NaNbO2 (R3m)

This crystal was derived from LiNbO2 (R3m) by replacing Li by Na.

Structure relaxed by r2SCAN in the program VASP. Also run on that structure: the hybrid HSE06 (Quantum ESPRESSO). Relaxed separately: PBEsol (VASP).

Computing times, on virtual CPUs of a shared Intel Xeon server
Method | k-points | One run
r2SCAN (VASP) | 13×13×13 | not given
PBEsol (VASP) | 13×13×13 | not given
HSE06 (Quantum ESPRESSO) | 7×7×7 | 1.7 h on 16 CPUs
RPA@r2SCAN (VASP) | n/a | not given
PBEsol+DMFT (w2dynamics) | 18×18×18 | not given
One run is the wall time to compute the 4-atom cell from scratch, at fixed geometry with those k-points, plus any analysis of its bands, orbitals and charges, which differs between methods. The RPA's time for a cell covers about twenty starts of its program, on the primitive cell and several k-meshes, which count as one run. DMFT's k-points and times are for primitive cells, which can have fewer atoms, and one run covers its bands and all the iterations of its loop.

For the thermal conductivity, force constants were fitted to randomly displaced supercells, with k-meshes of their own, for the phonons' Boltzmann equation with three-phonon, four-phonon and isotope scattering. The crystal is perfect, ordered and at its 0 K volume, and conduction and scattering by electrons are left out. With r2SCAN or PBEsol, half of about 90 measured crystals came within a fifth and nine in ten within a factor of 2, not counting the softest and most anharmonic, for which no value is given. Where no program gave Born charges under r2SCAN, PBEsol's were used, which in eleven tests changed a value by up to 4%. A learned potential lacks long-range dipole forces, and is typically 10 to 25% from DFT.

Trigonal, R3m (No. 160, hexagonal axes), with a = 2.949 Å, c = 17.481 Å
Na 3a (0, 0, 0.0014)
O 3a (0, 0, 0.4294), 3a (0, 0, 0.5794)
Nb 3a (0, 0, 0.1712)

Na has 6 O at 2.30 to 2.37 Å; Nb has 6 O at 2.15 Å.

Property | r2SCAN | HSE06 | PBEsol
Band gap (eV) | 1.72 | 2.26 | 1.40
Formation energy (eV/atom) | −2.492 | n/a | −2.335
Volume per atom (Å³) | 10.97 | n/a | 10.92
Mean lattice thermal conductivity at 300 K (W/(m K)) | 26.3 | n/a | 27.2
Mean static permittivity | n/a | n/a | 10.7
Bulk modulus (GPa) | n/a | n/a | 156

In r2SCAN the gap is indirect; the valence edge is mainly Nb d and O p; the conduction edge is mainly Nb d. Dynamical mean-field theory (PBEsol+DMFT in w2dynamics; U = 3.1 eV and J = 0.48 eV on Nb d; a static U of 8 eV on O p) describes the paramagnet at 600 K. Such results depend on U and J, and a gap is typically 0.6 eV off. The paramagnet is an insulator, whose states are 87% Nb d just below the gap and 77% just above. It has a gap of about 1.9 eV and no large unscreened d moment.

At 0 K, PBEsol finds no imaginary vibration at the zone centre. The RPA's numerical error is about 5 meV per atom in a crystal with a clear gap and 15 in one without, or at times three times that, so it doesn't resolve smaller differences. In RPA@r2SCAN (VASP), at the r2SCAN geometry, this crystal's formation energy from the elements is −2.404 eV/atom.